Relaxed structures: ZnS

The crystal structure of ZnS was changed from R3m to NiAs type or wurtzite. The composition was held, and the atoms and the lattice relaxed within each structure's symmetry.

ZnS (P63/mmc), unstable to distortion according to a learned potential, relaxed in rev-vdW-DF2 (CP2K):
{"group": "P6_3/mmc", "cell": {"a": 3.616, "c": 5.921}, "sites": [["S", "2c", "1/3", "2/3", 0.25], ["Zn", "2a", 0, 0, 0]]}

ZnS (P63mc), relaxed in rev-vdW-DF2 (CP2K):
{"group": "P6_3mc", "cell": {"a": 3.837, "c": 6.296}, "sites": [["S", "2b", "1/3", "2/3", 0.3748], ["Zn", "2b", "1/3", "2/3", 0.0002]]}
